Relaxed structures: Be4FeSi

The amount of Re in Be4FeSi was varied, by putting it in place of one Fe atom in cells of 48 and 24 atoms. In each cell the atoms and the lattice relaxed.

Re substituting for Fe in Be4FeSi (F-43m), 12.5% Re, relaxed in r2SCAN (our DFT code):
{"group": "F-43m", "cell": {"a": 11.692}, "sites": [["Be", "16e", 0.1868, 0.1868, 0.3132], ["Be", "16e", 0.1875, 0.1875, 0.8125], ["Be", "48h", 0.0629, 0.0629, 0.3138], ["Be", "48h", 0.0638, 0.0638, 0.8108], ["Fe", "4b", 0, 0, 0.5], ["Fe", "24g", 0.0003, 0.25, 0.25], ["Re", "4a", 0, 0, 0], ["Si", "16e", 0.125, 0.125, 0.625], ["Si", "16e", 0.1267, 0.1267, 0.1267]]}

Re substituting for Fe in Be4FeSi (F-43m), 12.5% Re, relaxed in PBEsol (VASP):
{"group": "F-43m", "cell": {"a": 11.692}, "sites": [["Be", "16e", 0.1867, 0.1867, 0.3133], ["Be", "16e", 0.1875, 0.1875, 0.8125], ["Be", "48h", 0.0629, 0.0629, 0.3138], ["Be", "48h", 0.0639, 0.0639, 0.8108], ["Fe", "4b", 0, 0, 0.5], ["Fe", "24g", 0.0003, 0.25, 0.25], ["Re", "4a", 0, 0, 0], ["Si", "16e", 0.125, 0.125, 0.625], ["Si", "16e", 0.1268, 0.1268, 0.1268]]}

Re substituting for Fe in Be4FeSi (F-43m), 12.5% Re, relaxed in LDA (GPAW):
{"group": "F-43m", "cell": {"a": 11.597}, "sites": [["Be", "16e", 0.1867, 0.1867, 0.3133], ["Be", "16e", 0.1875, 0.1875, 0.8125], ["Be", "48h", 0.0629, 0.0629, 0.3138], ["Be", "48h", 0.0639, 0.0639, 0.8108], ["Fe", "4b", 0, 0, 0.5], ["Fe", "24g", 0.0003, 0.25, 0.25], ["Re", "4a", 0, 0, 0], ["Si", "16e", 0.125, 0.125, 0.625], ["Si", "16e", 0.1269, 0.1269, 0.1269]]}

Re substituting for Fe in Be4FeSi (F-43m), 12.5% Re, relaxed in HSE06 (VASP):
{"group": "F-43m", "cell": {"a": 11.646}, "sites": [["Be", "16e", 0.1868, 0.1868, 0.3132], ["Be", "16e", 0.1876, 0.1876, 0.8124], ["Be", "48h", 0.0629, 0.0629, 0.3138], ["Be", "48h", 0.0641, 0.0641, 0.8106], ["Fe", "4b", 0, 0, 0.5], ["Fe", "24g", 0.0002, 0.25, 0.25], ["Re", "4a", 0, 0, 0], ["Si", "16e", 0.125, 0.125, 0.625], ["Si", "16e", 0.127, 0.127, 0.127]]}

Re substituting for Fe in Be4FeSi (F-43m), 25% Re, relaxed in r2SCAN (our DFT code):
{"group": "P-43m", "cell": {"a": 5.881}, "sites": [["Be", "4e", 0.3745, 0.3745, 0.3745], ["Be", "12i", 0.1276, 0.1276, 0.3766], ["Fe", "3c", 0, 0.5, 0.5], ["Re", "1a", 0, 0, 0], ["Si", "4e", 0.2537, 0.2537, 0.7463]]}

Re substituting for Fe in Be4FeSi (F-43m), 25% Re, relaxed in PBEsol (VASP):
{"group": "P-43m", "cell": {"a": 5.88}, "sites": [["Be", "4e", 0.3744, 0.3744, 0.3744], ["Be", "12i", 0.1276, 0.1276, 0.3765], ["Fe", "3c", 0, 0.5, 0.5], ["Re", "1a", 0, 0, 0], ["Si", "4e", 0.2538, 0.2538, 0.7462]]}

Re substituting for Fe in Be4FeSi (F-43m), 25% Re, relaxed in LDA (GPAW):
{"group": "P-43m", "cell": {"a": 5.833}, "sites": [["Be", "4e", 0.3744, 0.3744, 0.3744], ["Be", "12i", 0.1277, 0.1277, 0.3765], ["Fe", "3c", 0, 0.5, 0.5], ["Re", "1a", 0, 0, 0], ["Si", "4e", 0.2539, 0.2539, 0.7461]]}

Re substituting for Fe in Be4FeSi (F-43m), 25% Re, relaxed in HSE06 (VASP):
{"group": "P-43m", "cell": {"a": 5.857}, "sites": [["Be", "4e", 0.3744, 0.3744, 0.3744], ["Be", "12i", 0.128, 0.128, 0.3769], ["Fe", "3c", 0, 0.5, 0.5], ["Re", "1a", 0, 0, 0], ["Si", "4e", 0.254, 0.254, 0.746]]}
